Relaxed structures: Pt2AgZn2

The outermost plane of Pt on both faces of a (100) film of Pt2AgZn2 was replaced by Ni, Rh or Pd. The film has 10 atoms in its cell. They relaxed, at the in-plane lattice that an earlier step gave it.

A (100) film of Pt2AgZn2, about 7 Å thick (on the ordered crystal's own axes), relaxed in PBEsol (our DFT code):
10
Lattice="7.3394 0 0 0 2.8229 0 0 0 19.0241" pbc="T T F"
Pt 4.765 0 6.634
Zn 2.643 1.411 6.589
Ag 7.307 0 7.691
Pt 2.533 0 8.704
Zn 4.77 1.411 8.775
Zn 1.1 1.411 10.25
Pt 6.203 0 10.32
Ag 3.638 0 11.333
Pt 1.095 0 12.39
Zn 6.313 1.411 12.435

A (100) film of Pt2AgZn2, about 7 Å thick (on the ordered crystal's own axes), relaxed in r2SCAN (VASP):
10
Lattice="7.3394 0 0 0 2.8229 0 0 0 19.0241" pbc="T T F"
Pt 4.78 0 6.491
Zn 2.658 1.411 6.65
Ag 0.001 0 7.577
Zn 4.748 1.411 8.643
Pt 2.493 0 8.796
Pt 6.162 0 10.228
Zn 1.078 1.411 10.381
Ag 3.67 0 11.447
Zn 6.328 1.411 12.374
Pt 1.11 0 12.533

A (100) film of Pt2AgZn2, about 7 Å thick (on the ordered crystal's own axes), with Ni for the outermost Pt, relaxed in PBEsol (our DFT code):
10
Lattice="7.3394 0 0 0 2.8229 0 0 0 18.8462" pbc="T T F"
Zn 2.899 1.411 6.28
Ni 4.743 0 6.864
Ag 7.122 0 7.816
Pt 2.508 0 8.351
Zn 4.746 1.411 8.874
Zn 1.076 1.411 9.973
Pt 6.178 0 10.495
Ag 3.452 0 11.03
Ni 1.073 0 11.982
Zn 6.568 1.411 12.566

A (100) film of Pt2AgZn2, about 7 Å thick (on the ordered crystal's own axes), with Ni for the outermost Pt, relaxed in r2SCAN (VASP):
10
Lattice="7.3394 0 0 0 2.8229 0 0 0 18.8462" pbc="T T F"
Zn 2.858 1.411 6.278
Ni 4.726 0 6.801
Ag 7.138 0 7.735
Pt 2.522 0 8.376
Zn 4.774 1.411 8.829
Zn 1.105 1.411 10.017
Pt 6.192 0 10.47
Ag 3.468 0 11.111
Ni 1.057 0 12.045
Zn 6.527 1.411 12.568

A (100) film of Pt2AgZn2, about 7 Å thick (on the ordered crystal's own axes), with Rh for the outermost Pt, relaxed in PBEsol (our DFT code):
10
Lattice="7.3394 0 0 0 2.8229 0 0 0 18.8462" pbc="T T F"
Zn 2.625 1.411 6.379
Rh 4.698 0 6.677
Ag 7.269 0 7.704
Pt 2.596 0 8.497
Zn 4.83 1.411 8.783
Zn 1.161 1.411 10.063
Pt 6.266 0 10.349
Ag 3.599 0 11.143
Rh 1.028 0 12.169
Zn 6.295 1.411 12.467

A (100) film of Pt2AgZn2, about 7 Å thick (on the ordered crystal's own axes), with Rh for the outermost Pt, relaxed in r2SCAN (VASP):
10
Lattice="7.3394 0 0 0 2.8229 0 0 0 18.8462" pbc="T T F"
Zn 2.421 1.411 6.496
Rh 4.56 0 6.558
Ag 0.022 0 7.502
Pt 2.711 0 8.636
Zn 4.964 1.411 8.631
Pt 6.381 0 10.21
Zn 1.295 1.411 10.215
Ag 3.692 0 11.345
Rh 0.891 0 12.288
Zn 6.09 1.411 12.35

A (100) film of Pt2AgZn2, about 7 Å thick (on the ordered crystal's own axes), with Pd for the outermost Pt, relaxed in PBEsol (our DFT code):
10
Lattice="7.3394 0 0 0 2.8229 0 0 0 18.8462" pbc="T T F"
Pd 4.552 0 6.531
Zn 2.337 1.411 6.582
Ag 0.044 0 7.532
Zn 4.989 1.411 8.627
Pt 2.756 0 8.67
Pt 6.426 0 10.176
Zn 1.32 1.411 10.219
Ag 3.714 0 11.314
Pd 0.882 0 12.315
Zn 6.007 1.411 12.265

A (100) film of Pt2AgZn2, about 7 Å thick (on the ordered crystal's own axes), with Pd for the outermost Pt, relaxed in r2SCAN (VASP):
10
Lattice="7.3394 0 0 0 2.8229 0 0 0 18.8462" pbc="T T F"
Pd 4.56 0 6.475
Zn 2.35 1.411 6.561
Ag 0.034 0 7.467
Zn 4.985 1.411 8.597
Pt 2.75 0 8.676
Pt 6.419 0 10.17
Zn 1.315 1.411 10.249
Ag 3.704 0 11.379
Zn 6.02 1.411 12.286
Pd 0.891 0 12.371
